Relaxed structures: Sr2Ca2Bi2S

In Sr2Ca2Bi2S, a fraction x of the Sr atoms was replaced by Ba. Every composition used one cell of 14 atoms with 4 of these sites, and the atoms and the lattice relaxed.

Sr2Ca2Bi2S (Fmmm), relaxed in HSE06 (VASP):
{"group": "Fmmm", "cell": {"a": 7.399, "b": 7.4, "c": 17.426}, "sites": [["Bi", "8i", 0, 0, 0.3683], ["Ca", "8e", 0.25, 0.25, 0], ["S", "4a", 0, 0, 0], ["Sr", "8i", 0, 0, 0.1738]]}

Sr2Ca2Bi2S (started in Fmmm), relaxed in PBEsol (GPAW):
{"group": "I4/mmm", "cell": {"a": 5.177, "c": 17.232}, "sites": [["Bi", "4e", 0, 0, 0.3687], ["Ca", "4c", 0, 0.5, 0], ["S", "2a", 0, 0, 0], ["Sr", "4e", 0, 0, 0.1736]]}

Sr2Ca2Bi2S (started in Fmmm), relaxed in r2SCAN (VASP):
{"group": "I4/mmm", "cell": {"a": 5.233, "c": 17.434}, "sites": [["Bi", "4e", 0, 0, 0.3683], ["Ca", "4c", 0, 0.5, 0], ["S", "2a", 0, 0, 0], ["Sr", "4e", 0, 0, 0.1738]]}

BaSr3Ca4Bi4S2 (Amm2), relaxed in PBEsol (GPAW):
{"group": "Amm2", "cell": {"a": 7.341, "b": 7.343, "c": 17.442}, "sites": [["Ba", "2a", 0, 0, 0.1753], ["Bi", "2a", 0, 0, 0.3734], ["Bi", "2a", 0, 0, 0.6311], ["Bi", "2b", 0.5, 0, 0.1309], ["Bi", "2b", 0.5, 0, 0.8679], ["Ca", "8f", 0.2496, 0.2499, 0.9997], ["S", "2a", 0, 0, 0.9946], ["S", "2b", 0.5, 0, 0.5005], ["Sr", "2a", 0, 0, 0.8262], ["Sr", "2b", 0.5, 0, 0.328], ["Sr", "2b", 0.5, 0, 0.673]]}

BaSrCa2Bi2S (Fmm2), relaxed in HSE06 (VASP):
{"group": "Fmm2", "cell": {"a": 7.441, "b": 7.442, "c": 17.824}, "sites": [["Ba", "4a", 0, 0, 0.8252], ["Bi", "4a", 0, 0, 0.369], ["Bi", "4a", 0, 0, 0.6279], ["Ca", "8b", 0.25, 0.25, 0.0007], ["S", "4a", 0, 0, 0.0044], ["Sr", "4a", 0, 0, 0.1721]]}

BaSrCa2Bi2S (Fmm2), relaxed in PBEsol (GPAW):
{"group": "Fmm2", "cell": {"a": 7.363, "b": 7.364, "c": 17.641}, "sites": [["Ba", "4a", 0, 0, 0.8253], ["Bi", "4a", 0, 0, 0.3694], ["Bi", "4a", 0, 0, 0.6274], ["Ca", "8b", 0.25, 0.25, 0.0006], ["S", "4a", 0, 0, 0.0048], ["Sr", "4a", 0, 0, 0.172]]}

BaSrCa2Bi2S (Fmm2), relaxed in r2SCAN (VASP):
{"group": "Fmm2", "cell": {"a": 7.448, "b": 7.449, "c": 17.847}, "sites": [["Ba", "4a", 0, 0, 0.8252], ["Bi", "4a", 0, 0, 0.369], ["Bi", "4a", 0, 0, 0.6277], ["Ca", "8b", 0.25, 0.25, 0.0007], ["S", "4a", 0, 0, 0.0046], ["Sr", "4a", 0, 0, 0.1721]]}

Ba3SrCa4Bi4S2 (Amm2), relaxed in PBEsol (GPAW):
{"group": "Amm2", "cell": {"a": 7.379, "b": 7.382, "c": 17.862}, "sites": [["Ba", "2a", 0, 0, 0.1745], ["Ba", "2a", 0, 0, 0.8264], ["Ba", "2b", 0.5, 0, 0.6731], ["Bi", "2a", 0, 0, 0.3727], ["Bi", "2a", 0, 0, 0.6262], ["Bi", "2b", 0.5, 0, 0.1312], ["Bi", "2b", 0.5, 0, 0.8729], ["Ca", "8f", 0.2495, 0.2498, 0.4997], ["S", "2a", 0, 0, 0.0004], ["S", "2b", 0.5, 0, 0.4949], ["Sr", "2b", 0.5, 0, 0.3289]]}

Ba3SrCa4Bi4S2 (Amm2), relaxed in r2SCAN (VASP):
{"group": "Amm2", "cell": {"a": 7.467, "b": 7.469, "c": 18.067}, "sites": [["Ba", "2a", 0, 0, 0.1744], ["Ba", "2a", 0, 0, 0.8263], ["Ba", "2b", 0.5, 0, 0.6734], ["Bi", "2a", 0, 0, 0.3723], ["Bi", "2a", 0, 0, 0.6264], ["Bi", "2b", 0.5, 0, 0.1316], ["Bi", "2b", 0.5, 0, 0.8727], ["Ca", "8f", 0.2494, 0.2497, 0.4996], ["S", "2a", 0, 0, 0.0003], ["S", "2b", 0.5, 0, 0.4952], ["Sr", "2b", 0.5, 0, 0.3289]]}

Ba2Ca2Bi2S (Fmmm), relaxed in HSE06 (VASP):
{"group": "Fmmm", "cell": {"a": 7.481, "b": 7.482, "c": 18.249}, "sites": [["Ba", "8i", 0, 0, 0.1726], ["Bi", "8i", 0, 0, 0.3726], ["Ca", "8e", 0.25, 0.25, 0], ["S", "4a", 0, 0, 0]]}

Ba2Ca2Bi2S (Fmmm), relaxed in PBEsol (GPAW):
{"group": "Fmmm", "cell": {"a": 7.398, "b": 7.401, "c": 18.067}, "sites": [["Ba", "8i", 0, 0, 0.1727], ["Bi", "8i", 0, 0, 0.3731], ["Ca", "8e", 0.25, 0.25, 0], ["S", "4a", 0, 0, 0]]}

Ba2Ca2Bi2S (Fmmm), relaxed in r2SCAN (VASP):
{"group": "Fmmm", "cell": {"a": 7.487, "b": 7.489, "c": 18.274}, "sites": [["Ba", "8i", 0, 0, 0.1728], ["Bi", "8i", 0, 0, 0.3728], ["Ca", "8e", 0.25, 0.25, 0], ["S", "4a", 0, 0, 0]]}
